Relaxed structures: Ba5Au2Ga

One point defect at a time was put into Ba5Au2Ga: Ga vacancy; Au-on-Ga antisite; Ba vacancy (8-fold site). The perfect cell has 32 atoms. Its lattice was held, and the atoms relaxed.

Ba5Au2Ga (I4/mcm), relaxed in r2SCAN:
{"group": "I4/mcm", "cell": {"a": 8.802, "c": 16.094}, "sites": [["Au", "8h", 0.1183, 0.3817, 0], ["Ba", "4c", 0, 0, 0], ["Ba", "16l", 0.1756, 0.3244, 0.3588], ["Ga", "4a", 0, 0, 0.25]]}

Ba5Au2Ga (I4/mcm), relaxed in PBEsol:
{"group": "I4/mcm", "cell": {"a": 8.7, "c": 15.442}, "sites": [["Au", "8h", 0.1201, 0.3799, 0], ["Ba", "4c", 0, 0, 0], ["Ba", "16l", 0.1718, 0.3282, 0.3589], ["Ga", "4a", 0, 0, 0.25]]}

A neutral Ga vacancy in Ba5Au2Ga (I4/mcm), 32-atom cell, relaxed in r2SCAN:
{"group": "C222", "cell": {"a": 12.447, "b": 16.094, "c": 12.447}, "sites": [["Au", "4k", 0.25, 0.25, 0.6278], ["Au", "4k", 0.25, 0.25, 0.8717], ["Au", "8l", 0.1285, 0.2435, 0.247], ["Ba", "4g", 0, 0.2251, 0], ["Ba", "4h", 0, 0.2304, 0.5], ["Ba", "8l", 0.071, 0.3828, 0.7425], ["Ba", "8l", 0.0877, 0.1013, 0.7489], ["Ba", "8l", 0.242, 0.3909, 0.4208], ["Ba", "8l", 0.2437, 0.3884, 0.0775], ["Ga", "2a", 0, 0, 0], ["Ga", "2c", 0, 0.5, 0.5], ["Ga", "2d", 0, 0, 0.5]]}

A neutral Ga vacancy in Ba5Au2Ga (I4/mcm), 32-atom cell, relaxed in PBEsol:
{"group": "C222", "cell": {"a": 12.304, "b": 15.442, "c": 12.304}, "sites": [["Au", "4k", 0.25, 0.25, 0.6269], ["Au", "4k", 0.25, 0.25, 0.8734], ["Au", "8l", 0.1272, 0.2444, 0.2472], ["Ba", "4g", 0, 0.2274, 0], ["Ba", "4h", 0, 0.2362, 0.5], ["Ba", "8l", 0.0751, 0.3838, 0.7452], ["Ba", "8l", 0.0877, 0.1031, 0.7484], ["Ba", "8l", 0.2437, 0.3908, 0.4188], ["Ba", "8l", 0.2442, 0.3886, 0.0802], ["Ga", "2a", 0, 0, 0], ["Ga", "2c", 0, 0.5, 0.5], ["Ga", "2d", 0, 0, 0.5]]}

A neutral Au-on-Ga antisite in Ba5Au2Ga (I4/mcm), 32-atom cell, relaxed in r2SCAN:
{"group": "C222", "cell": {"a": 12.447, "b": 16.094, "c": 12.447}, "sites": [["Au", "2b", 0, 0.5, 0], ["Au", "4k", 0.25, 0.25, 0.6303], ["Au", "4k", 0.25, 0.25, 0.8693], ["Au", "8l", 0.1303, 0.245, 0.2477], ["Ba", "4g", 0, 0.2249, 0], ["Ba", "4h", 0, 0.2432, 0.5], ["Ba", "8l", 0.0702, 0.3868, 0.7539], ["Ba", "8l", 0.0834, 0.1035, 0.747], ["Ba", "8l", 0.2375, 0.39, 0.074], ["Ba", "8l", 0.2455, 0.3914, 0.4219], ["Ga", "2a", 0, 0, 0], ["Ga", "2c", 0, 0.5, 0.5], ["Ga", "2d", 0, 0, 0.5]]}

A neutral Au-on-Ga antisite in Ba5Au2Ga (I4/mcm), 32-atom cell, relaxed in PBEsol:
{"group": "C222", "cell": {"a": 12.304, "b": 15.442, "c": 12.304}, "sites": [["Au", "2b", 0, 0.5, 0], ["Au", "4k", 0.25, 0.25, 0.6293], ["Au", "4k", 0.25, 0.25, 0.8711], ["Au", "8l", 0.1289, 0.2451, 0.2483], ["Ba", "4g", 0, 0.2288, 0], ["Ba", "4h", 0, 0.2442, 0.5], ["Ba", "8l", 0.0735, 0.3871, 0.7548], ["Ba", "8l", 0.0847, 0.1044, 0.7479], ["Ba", "8l", 0.2386, 0.3901, 0.077], ["Ba", "8l", 0.2455, 0.391, 0.42], ["Ga", "2a", 0, 0, 0], ["Ga", "2c", 0, 0.5, 0.5], ["Ga", "2d", 0, 0, 0.5]]}

A neutral Ba vacancy (8-fold site) in Ba5Au2Ga (I4/mcm), 32-atom cell, relaxed in r2SCAN:
31
Lattice="-4.4008 4.4008 8.0472 4.4008 -4.4008 8.0472 8.8016 8.8016 0" pbc="T T T"
Ba 2.74 1.365 2.204
Ba 6.177 7.427 2.295
Ga 0.027 0.049 4.045
Ga 4.549 4.306 4.058
Ba 5.953 1.552 5.635
Ba 2.836 -1.565 5.661
Ba 2.718 7.119 5.691
Ba 5.921 10.322 5.679
Ba 1.783 3.011 5.775
Ba 7.037 5.812 5.855
Ba 0.005 0.023 7.731
Au 5.344 -1.1 7.915
Au 3.301 0.943 7.915
Au -1.093 3.308 7.931
Au 0.969 5.37 8.035
Au 9.976 5.575 8.033
Au 5.476 7.788 8.013
Au 3.387 9.877 8.013
Au 7.96 3.559 8.083
Ba 8.098 0.398 8.878
Ba 4.799 3.698 8.878
Ba 2.807 7.208 10.058
Ba 3.048 -1.353 10.311
Ba 1.365 2.74 10.252
Ba 7.427 6.177 10.342
Ba 5.899 10.299 10.262
Ga 0.049 0.027 12.092
Ga 4.306 4.549 12.105
Ba 3.011 1.783 13.822
Ba 5.812 7.037 13.902
Ba 0.023 0.005 15.778

A neutral Ba vacancy (8-fold site) in Ba5Au2Ga (I4/mcm), 32-atom cell, relaxed in PBEsol:
31
Lattice="-4.35 4.35 7.7212 4.35 -4.35 7.7212 8.7 8.7 0" pbc="T T T"
Ba 2.749 1.354 2.134
Ba 6.013 7.346 2.199
Ga 0.005 0.032 3.87
Ga 4.498 4.261 3.921
Ba 2.861 -1.489 5.447
Ba 5.858 1.508 5.45
Ba 1.691 2.984 5.539
Ba 2.715 7.065 5.475
Ba 5.801 10.151 5.466
Ba 7.063 5.761 5.592
Ba 0.006 0.025 7.478
Au 5.319 -1.089 7.618
Au 3.261 0.969 7.618
Au -1.082 3.268 7.611
Au 7.802 3.452 7.743
Au 0.997 5.347 7.74
Au 9.852 5.502 7.695
Au 5.387 7.635 7.695
Au 3.285 9.737 7.695
Ba 8.219 0.269 8.325
Ba 4.619 3.869 8.325
Ba 2.812 7.162 9.731
Ba 5.807 10.157 9.841
Ba 3.001 -1.349 9.911
Ba 1.354 2.749 9.855
Ba 7.346 6.013 9.921
Ga 0.032 0.005 11.591
Ga 4.261 4.498 11.643
Ba 2.984 1.691 13.26
Ba 5.761 7.063 13.313
Ba 0.025 0.006 15.2
